Trigonal CsYMnBr6 from first principles

The starting structure is a calculated one from the Alexandria database (agm005084265).

We optimised the atoms and lattice with plane-wave r2SCAN in VASP, keeping the symmetry. We then ran the hybrid HSE06 (Quantum ESPRESSO) on the result. For comparison we relaxed it with PBEsol (GPAW).

Computing times, on virtual CPUs of a shared Intel Xeon server
Method | k-points | One run
r2SCAN (VASP) | 4×4×3 | not given
r2SCAN (GPAW) | 4×4×3 | 10 min on 8 CPUs
PBEsol (GPAW) | 4×4×3 | 3.1 min on 2 CPUs
SCAN (GPAW) | 4×4×3 | 12 min on 2 CPUs
MN15-L (VASP) | 4×4×3 | not given
HSE06 (Quantum ESPRESSO) | 2×2×2 | not given
DD-r2SCANH (VASP) | 2×2×2 | not given
PBEsol+DMFT (w2dynamics) | 6×6×4 | not given
One run is the wall time to compute the 9-atom cell from scratch, at fixed geometry with those k-points, plus any analysis of its bands, orbitals and charges, which differs between methods. One run of DD-r2SCANH (VASP) leaves out the run for its permittivity. DMFT's k-points and times are for primitive cells, which can have fewer atoms, and one run covers its bands and all the iterations of its loop.

The formation energy's elemental references include the Br2 molecule and antiferromagnetic fcc Mn. The spins were started parallel, and another order may lie lower.

The crystal is trigonal (P312). Its primitive cell in fractional coordinates:
a, b, c = 7.102, 7.102, 8.213 Å; α, β, γ = 90°, 90°, 120°
Mn 0.6667 0.3333 0.5
Br 0.3744 0.0106 0.3075
Br 0.9894 0.3638 0.3075
Br 0.6362 0.6256 0.3075
Br 0.9894 0.6256 0.6925
Br 0.6362 0.0106 0.6925
Br 0.3744 0.3638 0.6925
Y 0.3333 0.6667 0.5
Cs 0 0 0

At 0 K, PBEsol finds no imaginary vibration at the zone centre.

Band gap (eV): r2SCAN gives 3.52, HSE06 gives 4.72, PBEsol gives 2.21
Formation energy (eV/atom): r2SCAN gives −1.978, PBEsol gives −1.648
Spin moment per atom (μB): r2SCAN gives 0.56, HSE06 gives 0.56, PBEsol gives 0.56
Volume per atom (Å³): r2SCAN gives 39.86, PBEsol gives 38.22
Bulk modulus (GPa): r2SCAN gives 14, PBEsol gives 14

In r2SCAN the valence edge is mainly Br p and Mn d; the conduction edge is mainly Mn d. The hybrid DD-r2SCANH in the program VASP disagrees on the band gap, giving 6.56 eV. Local-orbital LDA in the program SIESTA has no result, as it relaxes the parent to another structure. Dynamical mean-field theory (PBEsol+DMFT in w2dynamics; U = 6.8 eV and J = 0.76 eV on Mn d; a static U of 3 eV on Br p) describes the paramagnet at 600 K. Such results depend on U and J, and a gap is typically 0.6 eV off. The paramagnet is an insulator, whose states are 32% Mn d just below the gap and 0% just above. It has a gap of about 4.0 eV and unscreened d moments of up to 4.9 μB.